Relaxed structures: Pd2NiSn

In Pd2NiSn, every Pd atom was replaced by Co, Pt or Au. Each began in the structure of Pd2NiSn, and the atoms and the lattice relaxed within its symmetry.

Pd2NiSn (P4/mmm), relaxed in GAM (VASP):
{"group": "P4/mmm", "cell": {"a": 3.973, "c": 3.974}, "sites": [["Ni", "1c", 0.5, 0.5, 0], ["Pd", "2e", 0, 0.5, 0.5], ["Sn", "1a", 0, 0, 0]]}

Pd2NiSn (P4/mmm), relaxed in optB86b-vdW (VASP):
{"group": "P4/mmm", "cell": {"a": 3.923, "c": 3.904}, "sites": [["Ni", "1c", 0.5, 0.5, 0], ["Pd", "2e", 0, 0.5, 0.5], ["Sn", "1a", 0, 0, 0]]}

Pd2NiSn (P4/mmm), relaxed in LDA (SIESTA):
{"group": "P4/mmm", "cell": {"a": 3.857, "c": 3.868}, "sites": [["Ni", "1c", 0.5, 0.5, 0], ["Pd", "2e", 0, 0.5, 0.5], ["Sn", "1a", 0, 0, 0]]}

Co2NiSn (P4/mmm), spin-polarized, relaxed in optB86b-vdW (VASP):
{"group": "P4/mmm", "cell": {"a": 3.687, "c": 3.727}, "sites": [["Co", "2e", 0, 0.5, 0.5], ["Ni", "1c", 0.5, 0.5, 0], ["Sn", "1a", 0, 0, 0]]}

Pt2NiSn (P4/mmm), relaxed in GAM (VASP):
{"group": "P4/mmm", "cell": {"a": 3.981, "c": 3.94}, "sites": [["Ni", "1c", 0.5, 0.5, 0], ["Pt", "2e", 0, 0.5, 0.5], ["Sn", "1a", 0, 0, 0]]}

Pt2NiSn (P4/mmm), relaxed in optB86b-vdW (VASP):
{"group": "P4/mmm", "cell": {"a": 3.951, "c": 3.92}, "sites": [["Ni", "1c", 0.5, 0.5, 0], ["Pt", "2e", 0, 0.5, 0.5], ["Sn", "1a", 0, 0, 0]]}

Pt2NiSn (P4/mmm), relaxed in HSE06 (our DFT code):
{"group": "P4/mmm", "cell": {"a": 3.935, "c": 3.886}, "sites": [["Ni", "1c", 0.5, 0.5, 0], ["Pt", "2e", 0, 0.5, 0.5], ["Sn", "1a", 0, 0, 0]]}

Pt2NiSn (P4/mmm), relaxed in LDA (SIESTA):
{"group": "P4/mmm", "cell": {"a": 3.889, "c": 3.885}, "sites": [["Ni", "1c", 0.5, 0.5, 0], ["Pt", "2e", 0, 0.5, 0.5], ["Sn", "1a", 0, 0, 0]]}

Au2NiSn (P4/mmm), unstable to distortion according to a learned potential, relaxed in GAM (VASP):
{"group": "P4/mmm", "cell": {"a": 4.057, "c": 4.276}, "sites": [["Au", "2e", 0, 0.5, 0.5], ["Ni", "1c", 0.5, 0.5, 0], ["Sn", "1a", 0, 0, 0]]}

Au2NiSn (P4/mmm), unstable to distortion according to a learned potential, relaxed in optB86b-vdW (VASP):
{"group": "P4/mmm", "cell": {"a": 4.014, "c": 4.186}, "sites": [["Au", "2e", 0, 0.5, 0.5], ["Ni", "1c", 0.5, 0.5, 0], ["Sn", "1a", 0, 0, 0]]}

Au2NiSn (P4/mmm), unstable to distortion according to a learned potential, relaxed in r2SCAN (VASP):
{"group": "P4/mmm", "cell": {"a": 4.008, "c": 4.178}, "sites": [["Au", "2e", 0, 0.5, 0.5], ["Ni", "1c", 0.5, 0.5, 0], ["Sn", "1a", 0, 0, 0]]}

Au2NiSn (P4/mmm), unstable to distortion according to a learned potential, relaxed in HSE06 (our DFT code):
{"group": "P4/mmm", "cell": {"a": 3.945, "c": 4.294}, "sites": [["Au", "2e", 0, 0.5, 0.5], ["Ni", "1c", 0.5, 0.5, 0], ["Sn", "1a", 0, 0, 0]]}

Au2NiSn (P4/mmm), unstable to distortion according to a learned potential, relaxed in LDA (SIESTA):
{"group": "P4/mmm", "cell": {"a": 3.942, "c": 4.099}, "sites": [["Au", "2e", 0, 0.5, 0.5], ["Ni", "1c", 0.5, 0.5, 0], ["Sn", "1a", 0, 0, 0]]}

Co2NiSn (P4/mmm), held on the lattice of Pd2NiSn, spin-polarized, relaxed in PBEsol (our DFT code):
{"group": "P4/mmm", "cell": {"a": 3.892, "c": 3.878}, "sites": [["Co", "2e", 0, 0.5, 0.5], ["Ni", "1c", 0.5, 0.5, 0], ["Sn", "1a", 0, 0, 0]]}

Co2NiSn (P4/mmm), held on the lattice of Pd2NiSn, spin-polarized, relaxed in GAM (VASP) (doubtful):
{"group": "P4/mmm", "cell": {"a": 3.973, "c": 3.974}, "sites": [["Co", "2e", 0, 0.5, 0.5], ["Ni", "1c", 0.5, 0.5, 0], ["Sn", "1a", 0, 0, 0]]}

Co2NiSn (P4/mmm), held on the lattice of Pd2NiSn, spin-polarized, relaxed in optB86b-vdW (VASP):
{"group": "P4/mmm", "cell": {"a": 3.923, "c": 3.904}, "sites": [["Co", "2e", 0, 0.5, 0.5], ["Ni", "1c", 0.5, 0.5, 0], ["Sn", "1a", 0, 0, 0]]}

Co2NiSn (P4/mmm), held on the lattice of Pd2NiSn, spin-polarized, relaxed in r2SCAN (VASP) (doubtful):
{"group": "P4/mmm", "cell": {"a": 3.92, "c": 3.905}, "sites": [["Co", "2e", 0, 0.5, 0.5], ["Ni", "1c", 0.5, 0.5, 0], ["Sn", "1a", 0, 0, 0]]}

Co2NiSn (P4/mmm), held on the lattice of Pd2NiSn, spin-polarized, relaxed in LDA (SIESTA):
{"group": "P4/mmm", "cell": {"a": 3.857, "c": 3.868}, "sites": [["Co", "2e", 0, 0.5, 0.5], ["Ni", "1c", 0.5, 0.5, 0], ["Sn", "1a", 0, 0, 0]]}
